Relaxed structures: MoMnAs

A uniaxial stress strained MoMnAs along [110]. Positive strain is tensile. Indices refer to the conventional cell of the ordered crystal (P-43m). The atoms and the rest of the lattice relaxed, so that the only stress is the imposed one.

MoMnAs (P-43m), relaxed in SG4 (VASP):
{"group": "P-43m", "cell": {"a": 5.656}, "sites": [["As", "1b", 0.5, 0.5, 0.5], ["As", "3c", 0, 0.5, 0.5], ["Mn", "4e", 0.2427, 0.2427, 0.2427], ["Mo", "1a", 0, 0, 0], ["Mo", "3d", 0, 0, 0.5]]}

MoMnAs (P-43m), relaxed in HSE06 (our DFT code):
{"group": "P-43m", "cell": {"a": 5.639}, "sites": [["As", "1b", 0.5, 0.5, 0.5], ["As", "3c", 0, 0.5, 0.5], ["Mn", "4e", 0.2416, 0.2416, 0.2416], ["Mo", "1a", 0, 0, 0], ["Mo", "3d", 0, 0, 0.5]]}

MoMnAs (P-43m), -0.75% uniaxial strain along [110], relaxed in r2SCAN (our DFT code):
{"group": "Cmm2", "cell": {"a": 7.983, "b": 8.068, "c": 5.699}, "sites": [["As", "2a", 0, 0, 0.501], ["As", "2a", 0, 0, 0.9999], ["As", "4c", 0.25, 0.25, 0.4988], ["Mn", "4d", 0.2415, 0.5, 0.2419], ["Mn", "4e", 0, 0.2577, 0.7582], ["Mo", "2b", 0, 0.5, 0.5007], ["Mo", "2b", 0, 0.5, 0.9999], ["Mo", "4c", 0.25, 0.25, 0.0004]]}

MoMnAs (P-43m), -0.75% uniaxial strain along [110], relaxed in PBEsol (our DFT code):
{"group": "Cmm2", "cell": {"a": 7.94, "b": 8.024, "c": 5.669}, "sites": [["As", "2a", 0, 0, 0.501], ["As", "2a", 0, 0, 0.9999], ["As", "4c", 0.25, 0.25, 0.4988], ["Mn", "4d", 0.2418, 0.5, 0.2421], ["Mn", "4e", 0, 0.2574, 0.7579], ["Mo", "2b", 0, 0.5, 0.5007], ["Mo", "2b", 0, 0.5, 0.9997], ["Mo", "4c", 0.25, 0.25, 0.0005]]}

MoMnAs (P-43m), -0.75% uniaxial strain along [110], relaxed in SG4 (VASP):
{"group": "Cmm2", "cell": {"a": 7.938, "b": 8.022, "c": 5.667}, "sites": [["As", "2a", 0, 0, 0.501], ["As", "2a", 0, 0, 0.9998], ["As", "4c", 0.25, 0.25, 0.4987], ["Mn", "4d", 0.2425, 0.5, 0.2428], ["Mn", "4e", 0, 0.2568, 0.7573], ["Mo", "2b", 0, 0.5, 0.5008], ["Mo", "2b", 0, 0.5, 0.9997], ["Mo", "4c", 0.25, 0.25, 0.0006]]}

MoMnAs (P-43m), -0.75% uniaxial strain along [110], relaxed in HSE06 (our DFT code):
{"group": "Cmm2", "cell": {"a": 7.916, "b": 8.002, "c": 5.649}, "sites": [["As", "2a", 0, 0, 0.0005], ["As", "2a", 0, 0, 0.5007], ["As", "4c", 0.25, 0.25, 0.4987], ["Mn", "4d", 0.2408, 0.5, 0.2417], ["Mn", "4e", 0, 0.2574, 0.7585], ["Mo", "2b", 0, 0.5, 0.0004], ["Mo", "2b", 0, 0.5, 0.501], ["Mo", "4c", 0.25, 0.25, 0.9998]]}

MoMnAs (P-43m), +0.75% uniaxial strain along [110], relaxed in r2SCAN (our DFT code):
{"group": "Cmm2", "cell": {"a": 8.02, "b": 8.104, "c": 5.677}, "sites": [["As", "2a", 0, 0, 0], ["As", "2a", 0, 0, 0.5009], ["As", "4c", 0.25, 0.25, 0.4988], ["Mn", "4d", 0.2412, 0.5, 0.2419], ["Mn", "4e", 0, 0.2578, 0.7583], ["Mo", "2b", 0, 0.5, 0.5007], ["Mo", "2b", 0, 0.5, 0.9998], ["Mo", "4c", 0.25, 0.25, 0.0003]]}

MoMnAs (P-43m), +0.75% uniaxial strain along [110], relaxed in PBEsol (our DFT code):
{"group": "Cmm2", "cell": {"a": 7.976, "b": 8.06, "c": 5.646}, "sites": [["As", "2a", 0, 0, 0.5009], ["As", "2a", 0, 0, 0], ["As", "4c", 0.25, 0.25, 0.4988], ["Mn", "4d", 0.2415, 0.5, 0.2421], ["Mn", "4e", 0, 0.2576, 0.758], ["Mo", "2b", 0, 0.5, 0.5008], ["Mo", "2b", 0, 0.5, 0.9997], ["Mo", "4c", 0.25, 0.25, 0.0004]]}

MoMnAs (P-43m), +0.75% uniaxial strain along [110], relaxed in SG4 (VASP):
{"group": "Cmm2", "cell": {"a": 7.974, "b": 8.058, "c": 5.644}, "sites": [["As", "2a", 0, 0, 0.501], ["As", "2a", 0, 0, 0.9999], ["As", "4c", 0.25, 0.25, 0.4988], ["Mn", "4d", 0.2422, 0.5, 0.2427], ["Mn", "4e", 0, 0.257, 0.7573], ["Mo", "2b", 0, 0.5, 0.5008], ["Mo", "2b", 0, 0.5, 0.9996], ["Mo", "4c", 0.25, 0.25, 0.0005]]}

MoMnAs (P-43m), +0.75% uniaxial strain along [110], relaxed in HSE06 (our DFT code):
{"group": "Cmm2", "cell": {"a": 7.948, "b": 8.035, "c": 5.63}, "sites": [["As", "2a", 0, 0, 0.0007], ["As", "2a", 0, 0, 0.5007], ["As", "4c", 0.25, 0.25, 0.4986], ["Mn", "4d", 0.2404, 0.5, 0.2417], ["Mn", "4e", 0, 0.2574, 0.7585], ["Mo", "2b", 0, 0.5, 0.0005], ["Mo", "2b", 0, 0.5, 0.5012], ["Mo", "4c", 0.25, 0.25, 0.9996]]}

MoMnAs (P-43m), +1.5% uniaxial strain along [110], relaxed in r2SCAN (our DFT code):
{"group": "Cmm2", "cell": {"a": 7.996, "b": 8.164, "c": 5.666}, "sites": [["As", "2a", 0, 0, 0.0001], ["As", "2a", 0, 0, 0.5018], ["As", "4c", 0.25, 0.25, 0.4977], ["Mn", "4d", 0.2406, 0.5, 0.242], ["Mn", "4e", 0, 0.2574, 0.7584], ["Mo", "2b", 0, 0.5, 0.5014], ["Mo", "2b", 0, 0.5, 0.9997], ["Mo", "4c", 0.25, 0.25, 0.0005]]}

MoMnAs (P-43m), +1.5% uniaxial strain along [110], relaxed in PBEsol (our DFT code):
{"group": "Cmm2", "cell": {"a": 7.953, "b": 8.12, "c": 5.635}, "sites": [["As", "2a", 0, 0, 0], ["As", "2a", 0, 0, 0.5018], ["As", "4c", 0.25, 0.25, 0.4976], ["Mn", "4d", 0.2409, 0.5, 0.2422], ["Mn", "4e", 0, 0.2571, 0.7581], ["Mo", "2b", 0, 0.5, 0.5015], ["Mo", "2b", 0, 0.5, 0.9994], ["Mo", "4c", 0.25, 0.25, 0.0008]]}

MoMnAs (P-43m), +1.5% uniaxial strain along [110], relaxed in SG4 (VASP):
{"group": "Cmm2", "cell": {"a": 7.951, "b": 8.118, "c": 5.633}, "sites": [["As", "2a", 0, 0, 0.5019], ["As", "2a", 0, 0, 0.9999], ["As", "4c", 0.25, 0.25, 0.4976], ["Mn", "4d", 0.2417, 0.5, 0.2428], ["Mn", "4e", 0, 0.2566, 0.7574], ["Mo", "2b", 0, 0.5, 0.5015], ["Mo", "2b", 0, 0.5, 0.9992], ["Mo", "4c", 0.25, 0.25, 0.0009]]}

MoMnAs (P-43m), +1.5% uniaxial strain along [110], relaxed in HSE06 (our DFT code):
{"group": "Cmm2", "cell": {"a": 7.921, "b": 8.095, "c": 5.62}, "sites": [["As", "2a", 0, 0, 0.0017], ["As", "2a", 0, 0, 0.5013], ["As", "4c", 0.25, 0.25, 0.4973], ["Mn", "4d", 0.2392, 0.5, 0.2419], ["Mn", "4e", 0, 0.2562, 0.7585], ["Mo", "2b", 0, 0.5, 0.0011], ["Mo", "2b", 0, 0.5, 0.5023], ["Mo", "4c", 0.25, 0.25, 0.999]]}

MoMnAs (P-43m), +1.5% uniaxial strain along [110], other dimensions held, relaxed in r2SCAN (our DFT code):
{"group": "Cmm2", "cell": {"a": 8.043, "b": 8.164, "c": 5.688}, "sites": [["As", "2a", 0, 0, 0.0001], ["As", "2a", 0, 0, 0.5013], ["As", "4c", 0.25, 0.25, 0.4984], ["Mn", "4d", 0.2406, 0.5, 0.2416], ["Mn", "4e", 0, 0.2581, 0.7587], ["Mo", "2b", 0, 0.5, 0.5009], ["Mo", "2b", 0, 0.5, 0.9998], ["Mo", "4c", 0.25, 0.25, 0.0004]]}

MoMnAs (P-43m), +1.5% uniaxial strain along [110], other dimensions held, relaxed in PBEsol (our DFT code):
{"group": "Cmm2", "cell": {"a": 8.0, "b": 8.12, "c": 5.657}, "sites": [["As", "2a", 0, 0, 0.5013], ["As", "2a", 0, 0, 0], ["As", "4c", 0.25, 0.25, 0.4983], ["Mn", "4d", 0.2409, 0.5, 0.2418], ["Mn", "4e", 0, 0.2578, 0.7584], ["Mo", "2b", 0, 0.5, 0.501], ["Mo", "2b", 0, 0.5, 0.9996], ["Mo", "4c", 0.25, 0.25, 0.0006]]}

MoMnAs (P-43m), +1.5% uniaxial strain along [110], other dimensions held, relaxed in SG4 (VASP):
{"group": "Cmm2", "cell": {"a": 7.998, "b": 8.118, "c": 5.656}, "sites": [["As", "2a", 0, 0, 0.5014], ["As", "2a", 0, 0, 0.9999], ["As", "4c", 0.25, 0.25, 0.4983], ["Mn", "4d", 0.2416, 0.5, 0.2424], ["Mn", "4e", 0, 0.2573, 0.7577], ["Mo", "2b", 0, 0.5, 0.501], ["Mo", "2b", 0, 0.5, 0.9995], ["Mo", "4c", 0.25, 0.25, 0.0006]]}

MoMnAs (P-43m), +1.5% uniaxial strain along [110], other dimensions held, relaxed in HSE06 (our DFT code):
{"group": "Cmm2", "cell": {"a": 7.975, "b": 8.095, "c": 5.64}, "sites": [["As", "2a", 0, 0, 0.0011], ["As", "2a", 0, 0, 0.5009], ["As", "4c", 0.25, 0.25, 0.4982], ["Mn", "4d", 0.2396, 0.5, 0.2415], ["Mn", "4e", 0, 0.2574, 0.7588], ["Mo", "2b", 0, 0.5, 0.0009], ["Mo", "2b", 0, 0.5, 0.5015], ["Mo", "4c", 0.25, 0.25, 0.9993]]}
